Relaxed structures: ZrVN2

Shear strain was applied to ZrVN2 between [001] and [010]. The strain is the decrease of the right angle between them, in hundredths of a radian. Indices refer to the conventional cell of the ordered crystal (Pmmm). On the cubic axes of the simpler crystal in which V and Zr aren't told apart, [001] is of the type <100> and [010] is of the type <110>. Only the atoms relaxed in the strained cells.

ZrVN2 (Pmmm), +1.12% shear strain between [001] and [010], spin-polarized, relaxed in PBE (VASP):
{"group": "P2/m", "cell": {"a": 3.158, "b": 3.126, "c": 4.41, "beta": 90.64}, "sites": [["N", "1a", 0, 0, 0], ["N", "1h", 0.5, 0.5, 0.5], ["V", "1c", 0, 0, 0.5], ["Zr", "1e", 0.5, 0.5, 0]]}

ZrVN2 (Pmmm), +2.25% shear strain between [001] and [010], spin-polarized, relaxed in PBE (VASP):
{"group": "P2/m", "cell": {"a": 3.158, "b": 3.126, "c": 4.41, "beta": 91.29}, "sites": [["N", "1a", 0, 0, 0], ["N", "1h", 0.5, 0.5, 0.5], ["V", "1c", 0, 0, 0.5], ["Zr", "1e", 0.5, 0.5, 0]]}

ZrVN2 (Pmmm), +3.38% shear strain between [001] and [010], spin-polarized, relaxed in PBE (VASP):
{"group": "P2/m", "cell": {"a": 3.158, "b": 3.126, "c": 4.41, "beta": 91.94}, "sites": [["N", "1a", 0, 0, 0], ["N", "1h", 0.5, 0.5, 0.5], ["V", "1c", 0, 0, 0.5], ["Zr", "1e", 0.5, 0.5, 0]]}
